Relaxed structures: SrBi2ZrO6

Hydrostatic pressure was applied to SrBi2ZrO6. The atoms and the lattice relaxed at each pressure.

SrBi2ZrO6 (R3), relaxed in AM05 (Quantum ESPRESSO):
{"group": "R3", "cell": {"a": 5.99, "c": 15.192}, "sites": [["Bi", "3a", 0, 0, 0.2809], ["Bi", "3a", 0, 0, 0.7798], ["O", "9b", 0.0079, 0.7425, 0.3869], ["O", "9b", 0.0632, 0.3376, 0.5467], ["Sr", "3a", 0, 0, 0.0004], ["Zr", "3a", 0, 0, 0.4898]]}

SrBi2ZrO6 (R3), relaxed in TM (VASP):
{"group": "R3", "cell": {"a": 6.029, "c": 14.879}, "sites": [["Bi", "3a", 0, 0, 0.2233], ["Bi", "3a", 0, 0, 0.724], ["O", "9b", 0.0052, 0.3975, 0.7847], ["O", "9b", 0.0796, 0.6781, 0.2806], ["Sr", "3a", 0, 0, 0.9962], ["Zr", "3a", 0, 0, 0.5089]]}

SrBi2ZrO6 (R3), at 2 GPa, relaxed in r2SCAN (our DFT code):
{"group": "R3", "cell": {"a": 6.002, "c": 14.823}, "sites": [["Bi", "3a", 0, 0, 0.2218], ["Bi", "3a", 0, 0, 0.7219], ["O", "9b", 0.0073, 0.4019, 0.7855], ["O", "9b", 0.0791, 0.6754, 0.281], ["Sr", "3a", 0, 0, 0.9961], ["Zr", "3a", 0, 0, 0.5089]]}

SrBi2ZrO6 (R3), at 2 GPa, relaxed in PBEsol (our DFT code):
{"group": "R3", "cell": {"a": 5.954, "c": 14.823}, "sites": [["Bi", "3a", 0, 0, 0.2761], ["Bi", "3a", 0, 0, 0.7771], ["O", "9b", 0.0095, 0.7434, 0.3867], ["O", "9b", 0.0605, 0.3382, 0.5486], ["Sr", "3a", 0, 0, 0.0024], ["Zr", "3a", 0, 0, 0.4905]]}

SrBi2ZrO6 (R3), at 2 GPa, relaxed in AM05 (Quantum ESPRESSO):
{"group": "R3", "cell": {"a": 5.963, "c": 14.957}, "sites": [["Bi", "3a", 0, 0, 0.2219], ["Bi", "3a", 0, 0, 0.7223], ["O", "9b", 0.0043, 0.3937, 0.7854], ["O", "9b", 0.0764, 0.6761, 0.2799], ["Sr", "3a", 0, 0, 0.9983], ["Zr", "3a", 0, 0, 0.5098]]}

SrBi2ZrO6 (R3), at 2 GPa, relaxed in TM (VASP):
{"group": "R3", "cell": {"a": 6.012, "c": 14.625}, "sites": [["Bi", "3a", 0, 0, 0.2733], ["Bi", "3a", 0, 0, 0.7753], ["O", "9b", 0.0121, 0.747, 0.3856], ["O", "9b", 0.0641, 0.3394, 0.5497], ["Sr", "3a", 0, 0, 0.0056], ["Zr", "3a", 0, 0, 0.4917]]}

SrBi2ZrO6 (R3), at 4 GPa, relaxed in r2SCAN (our DFT code):
{"group": "R3", "cell": {"a": 5.982, "c": 14.585}, "sites": [["Bi", "3a", 0, 0, 0.2753], ["Bi", "3a", 0, 0, 0.7766], ["O", "9b", 0.0101, 0.7466, 0.3854], ["O", "9b", 0.0671, 0.3411, 0.5489], ["Sr", "3a", 0, 0, 0.0057], ["Zr", "3a", 0, 0, 0.4917]]}

SrBi2ZrO6 (R3), at 4 GPa, relaxed in PBEsol (our DFT code):
{"group": "R3", "cell": {"a": 5.939, "c": 14.591}, "sites": [["Bi", "3a", 0, 0, 0.2243], ["Bi", "3a", 0, 0, 0.7262], ["O", "9b", 0.0059, 0.3944, 0.7839], ["O", "9b", 0.0775, 0.6766, 0.2804], ["Sr", "3a", 0, 0, 0.996], ["Zr", "3a", 0, 0, 0.5089]]}

SrBi2ZrO6 (R3), at 4 GPa, relaxed in AM05 (Quantum ESPRESSO):
{"group": "R3", "cell": {"a": 5.945, "c": 14.727}, "sites": [["Bi", "3a", 0, 0, 0.2233], ["Bi", "3a", 0, 0, 0.7247], ["O", "9b", 0.0051, 0.3935, 0.7845], ["O", "9b", 0.077, 0.6768, 0.2802], ["Sr", "3a", 0, 0, 0.9968], ["Zr", "3a", 0, 0, 0.5093]]}

SrBi2ZrO6 (R3), at 4 GPa, relaxed in TM (VASP):
{"group": "R3", "cell": {"a": 5.998, "c": 14.38}, "sites": [["Bi", "3a", 0, 0, 0.271], ["Bi", "3a", 0, 0, 0.7739], ["O", "9b", 0.0125, 0.7479, 0.3851], ["O", "9b", 0.0648, 0.3406, 0.5506], ["Sr", "3a", 0, 0, 0.0077], ["Zr", "3a", 0, 0, 0.4924]]}

SrBi2ZrO6 (R3), at 6 GPa, relaxed in r2SCAN (our DFT code):
{"group": "R3", "cell": {"a": 5.967, "c": 14.359}, "sites": [["Bi", "3a", 0, 0, 0.2729], ["Bi", "3a", 0, 0, 0.7752], ["O", "9b", 0.0108, 0.7474, 0.385], ["O", "9b", 0.0669, 0.3419, 0.5497], ["Sr", "3a", 0, 0, 0.0074], ["Zr", "3a", 0, 0, 0.4923]]}

SrBi2ZrO6 (R3), at 6 GPa, relaxed in PBEsol (our DFT code):
{"group": "R3", "cell": {"a": 5.928, "c": 14.357}, "sites": [["Bi", "3a", 0, 0, 0.2716], ["Bi", "3a", 0, 0, 0.7744], ["O", "9b", 0.0103, 0.745, 0.3858], ["O", "9b", 0.0622, 0.3405, 0.5503], ["Sr", "3a", 0, 0, 0.0059], ["Zr", "3a", 0, 0, 0.4918]]}

SrBi2ZrO6 (R3), at 6 GPa, relaxed in AM05 (Quantum ESPRESSO):
{"group": "R3", "cell": {"a": 5.932, "c": 14.496}, "sites": [["Bi", "3a", 0, 0, 0.273], ["Bi", "3a", 0, 0, 0.7754], ["O", "9b", 0.0105, 0.7445, 0.386], ["O", "9b", 0.0611, 0.3396, 0.5497], ["Sr", "3a", 0, 0, 0.0049], ["Zr", "3a", 0, 0, 0.4913]]}

SrBi2ZrO6 (R3), at 8 GPa, relaxed in r2SCAN (our DFT code):
{"group": "R3", "cell": {"a": 5.954, "c": 14.147}, "sites": [["Bi", "3a", 0, 0, 0.2708], ["Bi", "3a", 0, 0, 0.774], ["O", "9b", 0.0112, 0.7481, 0.3845], ["O", "9b", 0.0673, 0.3429, 0.5505], ["Sr", "3a", 0, 0, 0.0092], ["Zr", "3a", 0, 0, 0.4929]]}

SrBi2ZrO6 (R3), at 8 GPa, relaxed in PBEsol (our DFT code):
{"group": "R3", "cell": {"a": 5.918, "c": 14.129}, "sites": [["Bi", "3a", 0, 0, 0.2695], ["Bi", "3a", 0, 0, 0.7732], ["O", "9b", 0.0105, 0.7459, 0.3852], ["O", "9b", 0.0637, 0.3418, 0.551], ["Sr", "3a", 0, 0, 0.0078], ["Zr", "3a", 0, 0, 0.4926]]}

SrBi2ZrO6 (R3), at 8 GPa, relaxed in AM05 (Quantum ESPRESSO):
{"group": "R3", "cell": {"a": 5.921, "c": 14.264}, "sites": [["Bi", "3a", 0, 0, 0.2709], ["Bi", "3a", 0, 0, 0.7741], ["O", "9b", 0.0107, 0.7454, 0.3855], ["O", "9b", 0.0625, 0.3409, 0.5505], ["Sr", "3a", 0, 0, 0.0067], ["Zr", "3a", 0, 0, 0.4921]]}

SrBi2ZrO6 (R3), at 8 GPa, relaxed in r2SCAN+D3(BJ)-ATM (our DFT code):
{"group": "R3", "cell": {"a": 5.948, "c": 14.041}, "sites": [["Bi", "3a", 0, 0, 0.2698], ["Bi", "3a", 0, 0, 0.7734], ["O", "9b", 0.0113, 0.7485, 0.3843], ["O", "9b", 0.0676, 0.3435, 0.5508], ["Sr", "3a", 0, 0, 0.0101], ["Zr", "3a", 0, 0, 0.4933]]}

SrBi2ZrO6 (R3), at 8 GPa, relaxed in TM (VASP):
{"group": "R3", "cell": {"a": 5.972, "c": 13.958}, "sites": [["Bi", "3a", 0, 0, 0.2671], ["Bi", "3a", 0, 0, 0.7715], ["O", "9b", 0.0127, 0.7494, 0.3841], ["O", "9b", 0.0668, 0.3431, 0.552], ["Sr", "3a", 0, 0, 0.0112], ["Zr", "3a", 0, 0, 0.4938]]}
